Relaxed structures: Ni2AgCu6Sn3

In Ni2AgCu6Sn3 at 20 GPa, every Ag atom was replaced by Pd or Au. Each began in the structure of Ni2AgCu6Sn3, and the atoms and the lattice relaxed at 20 GPa within its symmetry.

Ni2PdCu6Sn3 (Imm2), at 20 GPa, relaxed in r2SCAN (VASP):
{"group": "Imm2", "cell": {"a": 3.769, "b": 3.772, "c": 21.158}, "sites": [["Cu", "2a", 0, 0, 0.0825], ["Cu", "2a", 0, 0, 0.4185], ["Cu", "2a", 0, 0, 0.918], ["Cu", "2b", 0, 0.5, 0.1625], ["Cu", "2b", 0, 0.5, 0.5007], ["Cu", "2b", 0, 0.5, 0.8368], ["Ni", "2a", 0, 0, 0.5828], ["Ni", "2a", 0, 0, 0.7489], ["Pd", "2a", 0, 0, 0.2492], ["Sn", "2b", 0, 0.5, 0.0021], ["Sn", "2b", 0, 0.5, 0.3337], ["Sn", "2b", 0, 0.5, 0.6642]]}

Ni2PdCu6Sn3 (Imm2), at 20 GPa, relaxed in PBEsol (VASP):
{"group": "Imm2", "cell": {"a": 3.741, "b": 3.745, "c": 21.188}, "sites": [["Cu", "2a", 0, 0, 0.1628], ["Cu", "2a", 0, 0, 0.5007], ["Cu", "2a", 0, 0, 0.8366], ["Cu", "2b", 0, 0.5, 0.0826], ["Cu", "2b", 0, 0.5, 0.4184], ["Cu", "2b", 0, 0.5, 0.9179], ["Ni", "2b", 0, 0.5, 0.5829], ["Ni", "2b", 0, 0.5, 0.7488], ["Pd", "2b", 0, 0.5, 0.2493], ["Sn", "2a", 0, 0, 0.002], ["Sn", "2a", 0, 0, 0.3337], ["Sn", "2a", 0, 0, 0.6643]]}

Ni2AuCu6Sn3 (Imm2), at 20 GPa, relaxed in r2SCAN (VASP):
{"group": "Imm2", "cell": {"a": 3.743, "b": 3.743, "c": 21.837}, "sites": [["Au", "2b", 0, 0.5, 0.251], ["Cu", "2a", 0, 0, 0.1611], ["Cu", "2a", 0, 0, 0.4994], ["Cu", "2a", 0, 0, 0.8395], ["Cu", "2b", 0, 0.5, 0.08], ["Cu", "2b", 0, 0.5, 0.4191], ["Cu", "2b", 0, 0.5, 0.5809], ["Ni", "2b", 0, 0.5, 0.7503], ["Ni", "2b", 0, 0.5, 0.9184], ["Sn", "2a", 0, 0, 0.3393], ["Sn", "2a", 0, 0, 0.6629], ["Sn", "2a", 0, 0, 0.998]]}

Ni2AuCu6Sn3 (Imm2), at 20 GPa, relaxed in PBEsol (VASP):
{"group": "Imm2", "cell": {"a": 3.718, "b": 3.72, "c": 21.823}, "sites": [["Au", "2a", 0, 0, 0.251], ["Cu", "2a", 0, 0, 0.0801], ["Cu", "2a", 0, 0, 0.419], ["Cu", "2a", 0, 0, 0.581], ["Cu", "2b", 0, 0.5, 0.1614], ["Cu", "2b", 0, 0.5, 0.4995], ["Cu", "2b", 0, 0.5, 0.8391], ["Ni", "2a", 0, 0, 0.7503], ["Ni", "2a", 0, 0, 0.9184], ["Sn", "2b", 0, 0.5, 0.3392], ["Sn", "2b", 0, 0.5, 0.6629], ["Sn", "2b", 0, 0.5, 0.998]]}
